Relaxed structures: PdPt2NiGe2

A uniaxial stress strained PdPt2NiGe2 along [1-100]. Positive strain is tensile. Indices refer to the conventional cell of the ordered crystal (P3m1). The atoms and the rest of the lattice relaxed, so that the only stress is the imposed one.

PdPt2NiGe2 (P3m1), relaxed in PBEsol (GPAW):
{"group": "P3m1", "cell": {"a": 4.016, "c": 6.338}, "sites": [["Ge", "1a", 0, 0, 0.8347], ["Ge", "1c", "2/3", "1/3", 0.2966], ["Ni", "1a", 0, 0, 0.2183], ["Pd", "1b", "1/3", "2/3", 0.993], ["Pt", "1b", "1/3", "2/3", 0.4521], ["Pt", "1c", "2/3", "1/3", 0.7053]]}

PdPt2NiGe2 (P3m1), -1.5% uniaxial strain along [1-100], relaxed in r2SCAN (VASP):
{"group": "Cm", "cell": {"a": 6.838, "b": 4.035, "c": 6.54, "beta": 90.12}, "sites": [["Ge", "2a", 0.0022, 0, 0.1616], ["Ge", "2a", 0.165, 0.5, 0.6959], ["Ni", "2a", 0.4991, 0.5, 0.7866], ["Pd", "2a", 0.337, 0, 0.0059], ["Pt", "2a", 0.167, 0.5, 0.2979], ["Pt", "2a", 0.3297, 0, 0.5521]]}

PdPt2NiGe2 (P3m1), -1.5% uniaxial strain along [1-100], relaxed in PBEsol (GPAW):
{"group": "Cm", "cell": {"a": 6.851, "b": 4.041, "c": 6.381, "beta": 90.08}, "sites": [["Ge", "2a", 0.0024, 0, 0.1646], ["Ge", "2a", 0.1647, 0.5, 0.7031], ["Ni", "2a", 0.4991, 0.5, 0.7827], ["Pd", "2a", 0.3369, 0, 0.0059], ["Pt", "2a", 0.1671, 0.5, 0.2957], ["Pt", "2a", 0.3298, 0, 0.548]]}

PdPt2NiGe2 (P3m1), +1.5% uniaxial strain along [1-100], relaxed in r2SCAN (VASP):
{"group": "Cm", "cell": {"a": 7.047, "b": 3.979, "c": 6.469, "beta": 90.08}, "sites": [["Ge", "2a", 0.0023, 0, 0.1626], ["Ge", "2a", 0.3315, 0, 0.6953], ["Ni", "2a", 0.4989, 0.5, 0.7856], ["Pd", "2a", 0.1704, 0.5, 0.0078], ["Pt", "2a", 0.163, 0.5, 0.5523], ["Pt", "2a", 0.3338, 0, 0.2964]]}

PdPt2NiGe2 (P3m1), +1.5% uniaxial strain along [1-100], relaxed in PBEsol (GPAW):
{"group": "Cm", "cell": {"a": 7.06, "b": 3.988, "c": 6.301, "beta": 90.02}, "sites": [["Ge", "2a", 0.0025, 0, 0.1662], ["Ge", "2a", 0.3312, 0, 0.7036], ["Ni", "2a", 0.4989, 0.5, 0.781], ["Pd", "2a", 0.1703, 0.5, 0.0076], ["Pt", "2a", 0.1632, 0.5, 0.5476], ["Pt", "2a", 0.3339, 0, 0.2939]]}

PdPt2NiGe2 (P3m1), +3% uniaxial strain along [1-100], relaxed in r2SCAN (VASP):
{"group": "Cm", "cell": {"a": 7.151, "b": 3.95, "c": 6.44, "beta": 90.14}, "sites": [["Ge", "2a", 0.0045, 0, 0.1633], ["Ge", "2a", 0.3299, 0, 0.6954], ["Ni", "2a", 0.4978, 0.5, 0.7853], ["Pd", "2a", 0.1739, 0.5, 0.008], ["Pt", "2a", 0.1596, 0.5, 0.5522], ["Pt", "2a", 0.3343, 0, 0.2958]]}

PdPt2NiGe2 (P3m1), +3% uniaxial strain along [1-100], relaxed in PBEsol (GPAW):
{"group": "Cm", "cell": {"a": 7.164, "b": 3.959, "c": 6.268, "beta": 90.06}, "sites": [["Ge", "2a", 0.005, 0, 0.1673], ["Ge", "2a", 0.3291, 0, 0.7041], ["Ni", "2a", 0.4978, 0.5, 0.7805], ["Pd", "2a", 0.1739, 0.5, 0.0077], ["Pt", "2a", 0.1597, 0.5, 0.5471], ["Pt", "2a", 0.3345, 0, 0.2933]]}

PdPt2NiGe2 (P3m1), +3% uniaxial strain along [1-100], other dimensions held, relaxed in r2SCAN (VASP):
{"group": "Cm", "cell": {"a": 7.151, "b": 4.008, "c": 6.501, "beta": 90.0}, "sites": [["Ge", "2a", 0.003, 0, 0.1618], ["Ge", "2a", 0.331, 0, 0.6915], ["Ni", "2a", 0.4982, 0.5, 0.7856], ["Pd", "2a", 0.1716, 0.5, 0.0104], ["Pt", "2a", 0.162, 0.5, 0.5547], ["Pt", "2a", 0.3342, 0, 0.2959]]}

PdPt2NiGe2 (P3m1), +3% uniaxial strain along [1-100], other dimensions held, relaxed in PBEsol (GPAW):
{"group": "Cm", "cell": {"a": 7.164, "b": 4.016, "c": 6.338, "beta": 90.0}, "sites": [["Ge", "2a", 0.0034, 0, 0.1655], ["Ge", "2a", 0.3305, 0, 0.6999], ["Ni", "2a", 0.4983, 0.5, 0.7814], ["Pd", "2a", 0.1716, 0.5, 0.0099], ["Pt", "2a", 0.162, 0.5, 0.5497], ["Pt", "2a", 0.3342, 0, 0.2936]]}
